Relaxed structures: LaAg9Zn3

In LaAg9Zn3, one Ag atom in 18 (10-fold site) was replaced by Mg, Cd or Pb. All runs used one cell of 26 atoms, in which the atoms and the lattice relaxed.

LaAg9Zn3 (P-1), relaxed in HSE06:
{"group": "P-1", "cell": {"a": 5.32, "b": 7.139, "c": 7.26, "alpha": 83.06, "beta": 68.65, "gamma": 70.57}, "sites": [["Ag", "1c", 0, 0.5, 0], ["Ag", "2i", 0.0203, 0.3458, 0.6436], ["Ag", "2i", 0.2962, 0.2166, 0.2209], ["Ag", "2i", 0.3345, 0.6542, 0.6435], ["Ag", "2i", 0.4839, 0.7835, 0.2206], ["La", "1a", 0, 0, 0], ["Zn", "1b", 0, 0, 0.5], ["Zn", "1e", 0.5, 0.5, 0], ["Zn", "1f", 0.5, 0, 0.5]]}

Mg substituting for Ag (10-fold site) in LaAg9Zn3 (P-1), 1 in 18, relaxed in r2SCAN:
26
Lattice="-2.6276 -6.6616 0.019 -2.9535 0.0006 -6.6738 7.6074 -0.0196 -6.7702" pbc="T T T"
Ag 2.057 -4.314 -11.102
Ag 4.684 -2.367 -11.135
Mg 3.49 -0.014 -10.083
Ag -0.331 -4.323 -9.012
Ag 2.296 -2.376 -9.045
Ag 2.337 -5.21 -8.195
Ag -0.305 -1.491 -8.154
Ag 4.958 -1.479 -8.208
Ag -2.938 -5.181 -8.127
Zn 6.289 -3.344 -6.757
La -0.311 -6.67 -6.663
Zn -1.627 -3.335 -6.688
Zn 1.018 -3.347 -6.716
Zn 3.653 -3.345 -6.737
Ag 2.349 -5.211 -5.265
Ag 4.97 -1.48 -5.278
Ag -2.949 -5.179 -5.223
Ag -0.316 -1.489 -5.25
Ag -0.26 -4.288 -4.384
Ag 2.364 -2.406 -4.397
Zn 1.145 -6.669 -3.363
Ag 1.163 -0.005 -3.361
Zn -1.445 -0.002 -3.34
Ag -2.665 -4.265 -2.306
Ag -0.041 -2.383 -2.319
La 0.011 -0.001 -0.04

Mg substituting for Ag (10-fold site) in LaAg9Zn3 (P-1), 1 in 18, relaxed in PBEsol:
26
Lattice="-2.6096 -6.5927 0.0176 -2.9277 -0.0029 -6.5955 7.5308 -0.011 -6.6865" pbc="T T T"
Ag 2.027 -4.261 -10.966
Ag 4.636 -2.341 -10.998
Mg 3.452 -0.01 -9.961
Ag -0.341 -4.273 -8.907
Ag 2.268 -2.352 -8.94
Ag 2.3 -5.156 -8.09
Ag -0.306 -1.469 -8.053
Ag 4.904 -1.458 -8.107
Ag -2.921 -5.132 -8.031
Zn 3.611 -3.305 -6.655
Zn 6.222 -3.303 -6.675
La -0.322 -6.598 -6.575
Zn -1.618 -3.301 -6.609
Zn 1.001 -3.308 -6.635
Ag 2.319 -5.152 -5.203
Ag -2.93 -5.134 -5.166
Ag -0.315 -1.471 -5.188
Ag 4.923 -1.454 -5.22
Ag -0.268 -4.242 -4.329
Ag 2.341 -2.377 -4.341
Zn 1.122 -6.596 -3.33
Zn -1.43 -0.003 -3.293
Ag 1.151 -0.003 -3.32
Ag -2.649 -4.222 -2.282
Ag -0.04 -2.358 -2.295
La 0.013 -0.001 -0.048

Mg substituting for Ag (10-fold site) in LaAg9Zn3 (P-1), 1 in 18, relaxed in HSE06:
26
Lattice="-2.6477 -6.7117 0.024 -2.9675 0.002 -6.7411 7.697 -0.0273 -6.8623" pbc="T T T"
Ag 4.767 -2.384 -11.268
Ag 2.122 -4.358 -11.229
Mg 3.547 -0.019 -10.203
Ag 2.325 -2.392 -9.152
Ag -0.32 -4.366 -9.113
Ag 2.375 -5.262 -8.286
Ag 5.017 -1.492 -8.306
Ag -2.951 -5.225 -8.207
Ag -0.297 -1.497 -8.238
Zn -1.625 -3.361 -6.759
Zn 1.047 -3.374 -6.793
Zn 3.707 -3.376 -6.82
Zn 6.367 -3.377 -6.847
La -0.294 -6.723 -6.737
Ag 5.039 -1.49 -5.354
Ag 2.397 -5.259 -5.334
Ag -2.954 -5.226 -5.281
Ag -0.299 -1.497 -5.312
Ag -0.233 -4.33 -4.431
Ag 2.41 -2.421 -4.449
Zn 1.162 -6.721 -3.409
Zn -1.445 -0.003 -3.368
Ag 1.182 -0.006 -3.401
Ag -2.693 -4.303 -2.329
Ag -0.05 -2.395 -2.346
La 0.011 -0.001 -0.041

Cd substituting for Ag (10-fold site) in LaAg9Zn3 (P-1), 1 in 18, relaxed in r2SCAN:
26
Lattice="-2.6313 -6.6954 0.0125 -2.9714 -0.0005 -6.6907 7.5773 -0.0097 -6.753" pbc="T T T"
Ag 2.007 -4.297 -11.124
Ag 4.636 -2.414 -11.148
Cd 3.454 -0.008 -10.083
Ag -0.359 -4.296 -9.005
Ag 2.271 -2.414 -9.029
Ag -2.959 -5.208 -8.151
Ag 2.323 -5.22 -8.172
Ag -0.326 -1.485 -8.162
Ag 4.954 -1.493 -8.186
Zn -1.65 -3.35 -6.7
Zn 0.987 -3.351 -6.712
Zn 3.624 -3.355 -6.731
La 2.286 -0.006 -6.699
Ag 2.295 -5.217 -5.276
Ag 4.925 -1.49 -5.29
Ag -2.974 -5.216 -5.238
Ag -0.341 -1.493 -5.249
Ag -0.298 -4.303 -4.388
Ag 2.336 -2.408 -4.397
Zn 1.118 -6.699 -3.376
Ag 1.151 -0.003 -3.361
Zn -1.446 -0.001 -3.333
Ag -2.664 -4.292 -2.312
Ag -0.031 -2.398 -2.321
La -2.614 -6.695 -0.01
Zn -1.316 -3.349 0.003

Cd substituting for Ag (10-fold site) in LaAg9Zn3 (P-1), 1 in 18, relaxed in PBEsol:
26
Lattice="-2.6139 -6.6252 0.0121 -2.941 -0.005 -6.609 7.504 -0.0008 -6.6725" pbc="T T T"
Ag 1.984 -4.249 -10.985
Ag 4.595 -2.383 -11.01
Cd 3.422 -0.004 -9.961
Ag -0.365 -4.251 -8.901
Ag 2.247 -2.385 -8.925
Ag 2.29 -5.164 -8.071
Ag -0.325 -1.467 -8.059
Ag 4.901 -1.469 -8.087
Ag -2.939 -5.159 -8.05
Zn 3.586 -3.314 -6.651
Zn -1.637 -3.317 -6.619
Zn 0.975 -3.313 -6.632
La 2.263 -0.004 -6.612
Ag -2.948 -5.166 -5.178
Ag 2.27 -5.16 -5.214
Ag -0.334 -1.474 -5.188
Ag 4.882 -1.465 -5.23
Ag -0.301 -4.256 -4.331
Ag 2.315 -2.379 -4.342
Zn -1.433 -0.003 -3.291
Ag 1.141 -0.001 -3.32
Zn 3.714 0 -3.35
Ag -2.648 -4.249 -2.287
Ag -0.031 -2.372 -2.298
La -2.596 -6.625 -0.016
Zn -1.307 -3.315 0.003

Cd substituting for Ag (10-fold site) in LaAg9Zn3 (P-1), 1 in 18, relaxed in HSE06:
26
Lattice="-2.6518 -6.7444 0.0205 -2.9838 0.0031 -6.759 7.667 -0.0139 -6.8477" pbc="T T T"
Ag 2.072 -4.339 -11.252
Ag 4.722 -2.425 -11.282
Cd 3.512 -0.008 -10.205
Ag -0.349 -4.336 -9.108
Ag 2.301 -2.422 -9.138
Ag 2.36 -5.264 -8.263
Ag 5.013 -1.5 -8.286
Ag -2.972 -5.249 -8.23
Ag -0.319 -1.49 -8.246
Zn -1.647 -3.373 -6.771
Zn 1.016 -3.376 -6.79
Zn 3.678 -3.382 -6.815
La 2.326 -0.007 -6.784
Ag 4.997 -1.499 -5.367
Ag -2.975 -5.257 -5.296
Ag 2.344 -5.263 -5.345
Ag -0.323 -1.498 -5.312
Ag -0.271 -4.343 -4.434
Ag 2.383 -2.419 -4.45
Ag 1.171 -0.003 -3.402
Zn 3.791 -0.009 -3.437
Zn -4.101 -6.741 -3.346
Ag -2.693 -4.331 -2.333
Ag -0.04 -2.407 -2.349
La -2.636 -6.743 0.001
Zn -1.327 -3.374 0.007

Pb substituting for Ag (10-fold site) in LaAg9Zn3 (P-1), 1 in 18, relaxed in r2SCAN:
26
Lattice="-2.6682 -6.7737 -0.0172 -3.0664 -0.0089 -6.7432 7.5328 0.0207 -6.6762" pbc="T T T"
Ag 1.823 -4.243 -11.161
Ag 4.474 -2.525 -11.156
Pb 3.35 0.009 -10.065
Ag -0.442 -4.231 -8.991
Ag 2.208 -2.513 -8.986
Ag -3.065 -5.272 -8.228
Ag -0.407 -1.464 -8.184
Ag 2.27 -5.259 -8.111
Ag 4.941 -1.531 -8.125
Zn -4.389 -3.424 -6.762
La -5.706 -6.779 -6.742
Zn -1.751 -3.388 -6.735
Zn 0.888 -3.353 -6.708
Zn 3.549 -3.374 -6.702
La 2.205 0.002 -6.728
Ag -3.094 -5.313 -5.286
Ag 2.156 -5.216 -5.279
Ag 4.828 -1.488 -5.292
Ag -0.437 -1.505 -5.242
Ag -0.431 -4.325 -4.41
Ag 2.248 -2.422 -4.39
Ag 1.117 0.003 -3.355
Zn 3.638 0.007 -3.444
Zn -4.073 -6.775 -3.283
Ag -2.683 -4.346 -2.337
Ag -0.004 -2.443 -2.317

Pb substituting for Ag (10-fold site) in LaAg9Zn3 (P-1), 1 in 18, relaxed in PBEsol:
26
Lattice="-2.6394 -6.6834 -0.0128 -3.0188 -0.0103 -6.6667 7.4713 0.0168 -6.6256" pbc="T T T"
Ag 1.852 -4.202 -11.044
Ag 4.465 -2.483 -11.046
Pb 3.339 0.005 -9.969
Ag -0.426 -4.191 -8.905
Ag 2.187 -2.472 -8.908
Ag -3.019 -5.204 -8.136
Ag 4.899 -1.507 -8.056
Ag -0.394 -1.447 -8.089
Ag 2.255 -5.197 -8.033
La -5.627 -6.69 -6.677
Zn -4.328 -3.379 -6.686
Zn -1.716 -3.345 -6.663
Zn 0.896 -3.312 -6.64
Zn 3.529 -3.332 -6.642
La 2.195 0 -6.649
Ag 4.803 -1.466 -5.252
Ag -3.038 -5.243 -5.237
Ag 2.159 -5.156 -5.228
Ag -0.412 -1.487 -5.19
Ag -0.404 -4.273 -4.357
Ag 2.248 -2.392 -4.345
Zn 3.617 -0.002 -3.403
Zn -4.03 -6.678 -3.256
Ag 1.113 0.002 -3.323
Ag -2.661 -4.288 -2.314
Ag -0.009 -2.407 -2.302

Pb substituting for Ag (10-fold site) in LaAg9Zn3 (P-1), 1 in 18, relaxed in HSE06:
26
Lattice="-2.6954 -6.8236 -0.0054 -3.0594 -0.0122 -6.7884 7.6369 0.0219 -6.7761" pbc="T T T"
Ag 1.92 -4.304 -11.258
Ag 4.606 -2.516 -11.27
Pb 3.433 0.007 -10.173
Ag -0.435 -4.293 -9.083
Ag 2.25 -2.505 -9.094
Ag -3.077 -5.318 -8.274
Ag -0.391 -1.488 -8.257
Ag 2.316 -5.294 -8.21
Ag 5.009 -1.524 -8.212
La -5.727 -6.829 -6.764
Zn -4.401 -3.446 -6.791
Zn -1.733 -3.415 -6.788
Zn 0.935 -3.385 -6.785
Zn 3.615 -3.398 -6.782
La 2.261 -0.001 -6.812
Ag 2.221 -5.273 -5.352
Ag 4.915 -1.503 -5.354
Ag -3.075 -5.343 -5.319
Ag -0.39 -1.513 -5.303
Ag -0.377 -4.372 -4.446
Ag 2.312 -2.432 -4.439
Zn 3.693 0.011 -3.481
Ag 1.144 0.002 -3.391
Zn -1.404 -0.006 -3.302
Ag -2.719 -4.387 -2.349
Ag -0.03 -2.447 -2.342
